Relaxed structures: SrPdSn3

In SrPdSn3, one Sr atom in 5 was replaced by Ca, Zr or Ba. All runs used one cell of 25 atoms, in which the atoms and the lattice relaxed.

Ca substituting for Sr in SrPdSn3 (I4mm), 1 in 5, relaxed in r2SCAN:
{"group": "I4", "cell": {"a": 10.734, "c": 11.371}, "sites": [["Ca", "2a", 0, 0, 0], ["Pd", "2a", 0, 0, 0.6393], ["Pd", "8c", 0.0992, 0.7003, 0.1405], ["Sn", "2a", 0, 0, 0.41], ["Sn", "4b", 0, 0.5, 0.2473], ["Sn", "8c", 0.099, 0.7034, 0.9111], ["Sn", "8c", 0.0999, 0.1996, 0.7457], ["Sn", "8c", 0.1002, 0.1995, 0.2459], ["Sr", "8c", 0.0989, 0.6997, 0.497]]}

Ca substituting for Sr in SrPdSn3 (I4mm), 1 in 5, relaxed in PBEsol:
{"group": "I4", "cell": {"a": 10.655, "c": 11.273}, "sites": [["Ca", "2a", 0, 0, 0.9993], ["Pd", "2a", 0, 0, 0.6394], ["Pd", "8c", 0.0991, 0.7, 0.1408], ["Sn", "2a", 0, 0, 0.4104], ["Sn", "4b", 0, 0.5, 0.2475], ["Sn", "8c", 0.0992, 0.7033, 0.9117], ["Sn", "8c", 0.0998, 0.1996, 0.7455], ["Sn", "8c", 0.1004, 0.1997, 0.2458], ["Sr", "8c", 0.0989, 0.6996, 0.4964]]}

Zr substituting for Sr in SrPdSn3 (I4mm), 1 in 5, relaxed in r2SCAN:
{"group": "I4", "cell": {"a": 10.769, "c": 11.289}, "sites": [["Pd", "2a", 0, 0, 0.6432], ["Pd", "8c", 0.095, 0.6997, 0.1479], ["Sn", "2a", 0, 0, 0.4126], ["Sn", "4b", 0, 0.5, 0.2551], ["Sn", "8c", 0.0955, 0.7129, 0.9167], ["Sn", "8c", 0.1025, 0.2017, 0.7416], ["Sn", "8c", 0.1036, 0.201, 0.2523], ["Sr", "8c", 0.0942, 0.697, 0.4984], ["Zr", "2a", 0, 0, 0.9112]]}

Zr substituting for Sr in SrPdSn3 (I4mm), 1 in 5, relaxed in PBEsol:
{"group": "I4", "cell": {"a": 10.692, "c": 11.176}, "sites": [["Pd", "2a", 0, 0, 0.6428], ["Pd", "8c", 0.0953, 0.6993, 0.1479], ["Sn", "2a", 0, 0, 0.4124], ["Sn", "4b", 0, 0.5, 0.2557], ["Sn", "8c", 0.0962, 0.7132, 0.9168], ["Sn", "8c", 0.1014, 0.2013, 0.7415], ["Sn", "8c", 0.1035, 0.2008, 0.2516], ["Sr", "8c", 0.0944, 0.6968, 0.4978], ["Zr", "2a", 0, 0, 0.9156]]}

Ba substituting for Sr in SrPdSn3 (I4mm), 1 in 5, relaxed in r2SCAN:
{"group": "I4", "cell": {"a": 10.825, "c": 11.323}, "sites": [["Ba", "2a", 0, 0, 0.996], ["Pd", "2a", 0, 0, 0.6422], ["Pd", "8c", 0.101, 0.6993, 0.1422], ["Sn", "2a", 0, 0, 0.4103], ["Sn", "4b", 0, 0.5, 0.2452], ["Sn", "8c", 0.0999, 0.2002, 0.7461], ["Sn", "8c", 0.1, 0.2011, 0.2463], ["Sn", "8c", 0.1009, 0.6972, 0.9103], ["Sr", "8c", 0.1008, 0.7003, 0.4966]]}

Ba substituting for Sr in SrPdSn3 (I4mm), 1 in 5, relaxed in PBEsol:
{"group": "I4", "cell": {"a": 10.741, "c": 11.217}, "sites": [["Ba", "2a", 0, 0, 0.9949], ["Pd", "2a", 0, 0, 0.6424], ["Pd", "8c", 0.1011, 0.6994, 0.1425], ["Sn", "2a", 0, 0, 0.4109], ["Sn", "4b", 0, 0.5, 0.2451], ["Sn", "8c", 0.0998, 0.2001, 0.7463], ["Sn", "8c", 0.0998, 0.2009, 0.246], ["Sn", "8c", 0.1008, 0.6975, 0.911], ["Sr", "8c", 0.1006, 0.7003, 0.496]]}
